Relaxed structures: La2Pd5P2

In La2Pd5P2, one P atom in 8 was replaced by S or Se. All runs used one cell of 36 atoms, in which the atoms and the lattice relaxed.

La2Pd5P2 (P4/mmm), relaxed in r2SCAN:
{"group": "P4/mmm", "cell": {"a": 4.249, "c": 9.053}, "sites": [["La", "1a", 0, 0, 0], ["La", "1b", 0, 0, 0.5], ["P", "2h", 0.5, 0.5, 0.3683], ["Pd", "1c", 0.5, 0.5, 0], ["Pd", "4i", 0, 0.5, 0.236]]}

La2Pd5P2 (P4/mmm), relaxed in PBEsol:
{"group": "P4/mmm", "cell": {"a": 4.196, "c": 8.971}, "sites": [["La", "1a", 0, 0, 0], ["La", "1b", 0, 0, 0.5], ["P", "2h", 0.5, 0.5, 0.3689], ["Pd", "1c", 0.5, 0.5, 0], ["Pd", "4i", 0, 0.5, 0.2353]]}

La2Pd5P2 (P4/mmm), relaxed in HSE06:
{"group": "P4/mmm", "cell": {"a": 4.254, "c": 8.973}, "sites": [["La", "1a", 0, 0, 0], ["La", "1b", 0, 0, 0.5], ["P", "2h", 0.5, 0.5, 0.368], ["Pd", "1c", 0.5, 0.5, 0], ["Pd", "4i", 0, 0.5, 0.2372]]}

S substituting for P in La2Pd5P2 (P4/mmm), 1 in 8, relaxed in r2SCAN:
{"group": "I4mm", "cell": {"a": 8.464, "c": 18.571}, "sites": [["La", "8c", 0.2456, 0.2456, 0.4992], ["La", "8c", 0.2486, 0.2486, 0.2492], ["P", "2a", 0, 0, 0.0706], ["P", "2a", 0, 0, 0.6112], ["P", "2a", 0, 0, 0.9409], ["P", "4b", 0, 0.5, 0.057], ["P", "4b", 0, 0.5, 0.4208], ["Pd", "2a", 0, 0, 0.2467], ["Pd", "2a", 0, 0, 0.746], ["Pd", "4b", 0, 0.5, 0.2527], ["Pd", "8d", 0, 0.2432, 0.8667], ["Pd", "8d", 0, 0.2457, 0.3631], ["Pd", "8d", 0, 0.2497, 0.1307], ["Pd", "8d", 0, 0.2721, 0.6355], ["S", "2a", 0, 0, 0.4452]]}

S substituting for P in La2Pd5P2 (P4/mmm), 1 in 8, relaxed in PBEsol:
{"group": "I4mm", "cell": {"a": 8.344, "c": 18.294}, "sites": [["La", "8c", 0.2446, 0.2446, 0.4998], ["La", "8c", 0.2493, 0.2493, 0.2498], ["P", "2a", 0, 0, 0.0649], ["P", "2a", 0, 0, 0.5848], ["P", "2a", 0, 0, 0.9373], ["P", "4b", 0, 0.5, 0.0629], ["P", "4b", 0, 0.5, 0.4317], ["Pd", "2a", 0, 0, 0.2461], ["Pd", "2a", 0, 0, 0.7495], ["Pd", "4b", 0, 0.5, 0.2512], ["Pd", "8d", 0, 0.2481, 0.8685], ["Pd", "8d", 0, 0.2498, 0.1303], ["Pd", "8d", 0, 0.2501, 0.3628], ["Pd", "8d", 0, 0.2585, 0.6366], ["S", "2a", 0, 0, 0.4346]]}

S substituting for P in La2Pd5P2 (P4/mmm), 1 in 8, relaxed in HSE06:
{"group": "I4mm", "cell": {"a": 8.5, "c": 18.187}, "sites": [["La", "8c", 0.2438, 0.2438, 0.4999], ["La", "8c", 0.2493, 0.2493, 0.2497], ["P", "2a", 0, 0, 0.067], ["P", "2a", 0, 0, 0.598], ["P", "2a", 0, 0, 0.9391], ["P", "4b", 0, 0.5, 0.0603], ["P", "4b", 0, 0.5, 0.4286], ["Pd", "2a", 0, 0, 0.2454], ["Pd", "2a", 0, 0, 0.7436], ["Pd", "4b", 0, 0.5, 0.2527], ["Pd", "8d", 0, 0.2465, 0.8696], ["Pd", "8d", 0, 0.2492, 0.3639], ["Pd", "8d", 0, 0.2496, 0.1286], ["Pd", "8d", 0, 0.2659, 0.6352], ["S", "2a", 0, 0, 0.436]]}

Se substituting for P in La2Pd5P2 (P4/mmm), 1 in 8, relaxed in r2SCAN:
{"group": "I4mm", "cell": {"a": 8.496, "c": 18.744}, "sites": [["La", "8c", 0.2476, 0.2476, 0.9995], ["La", "8c", 0.2488, 0.2488, 0.2488], ["P", "2a", 0, 0, 0.081], ["P", "2a", 0, 0, 0.6171], ["P", "2a", 0, 0, 0.9398], ["P", "4b", 0, 0.5, 0.0582], ["P", "4b", 0, 0.5, 0.41], ["Pd", "2a", 0, 0, 0.2462], ["Pd", "2a", 0, 0, 0.7472], ["Pd", "4b", 0, 0.5, 0.2537], ["Pd", "8d", 0, 0.24, 0.8639], ["Pd", "8d", 0, 0.2434, 0.3616], ["Pd", "8d", 0, 0.2538, 0.1338], ["Pd", "8d", 0, 0.2724, 0.6357], ["Se", "2a", 0, 0, 0.4516]]}

Se substituting for P in La2Pd5P2 (P4/mmm), 1 in 8, relaxed in PBEsol:
{"group": "I4mm", "cell": {"a": 8.392, "c": 18.233}, "sites": [["La", "8c", 0.2488, 0.2488, 0.5001], ["La", "8c", 0.2489, 0.2489, 0.2497], ["P", "2a", 0, 0, 0.0668], ["P", "2a", 0, 0, 0.5937], ["P", "2a", 0, 0, 0.9367], ["P", "4b", 0, 0.5, 0.0612], ["P", "4b", 0, 0.5, 0.4298], ["Pd", "2a", 0, 0, 0.2478], ["Pd", "2a", 0, 0, 0.7462], ["Pd", "4b", 0, 0.5, 0.2503], ["Pd", "8d", 0, 0.247, 0.8673], ["Pd", "8d", 0, 0.2498, 0.1309], ["Pd", "8d", 0, 0.2535, 0.3624], ["Pd", "8d", 0, 0.2631, 0.6354], ["Se", "2a", 0, 0, 0.4432]]}

Se substituting for P in La2Pd5P2 (P4/mmm), 1 in 8, relaxed in HSE06 (doubtful: this method may have relaxed the cell to another structure than the given one):
{"group": "I4mm", "cell": {"a": 8.593, "c": 18.499}, "sites": [["La", "8c", 0.2454, 0.2454, 0.0004], ["La", "8c", 0.2499, 0.2499, 0.249], ["P", "2a", 0, 0, 0.1021], ["P", "2a", 0, 0, 0.6139], ["P", "2a", 0, 0, 0.9407], ["P", "4b", 0, 0.5, 0.0587], ["P", "4b", 0, 0.5, 0.3959], ["Pd", "2a", 0, 0, 0.2392], ["Pd", "2a", 0, 0, 0.7451], ["Pd", "4b", 0, 0.5, 0.2578], ["Pd", "8d", 0, 0.2354, 0.8645], ["Pd", "8d", 0, 0.2375, 0.3623], ["Pd", "8d", 0, 0.2649, 0.1345], ["Pd", "8d", 0, 0.2679, 0.6351], ["Se", "2a", 0, 0, 0.4511]]}
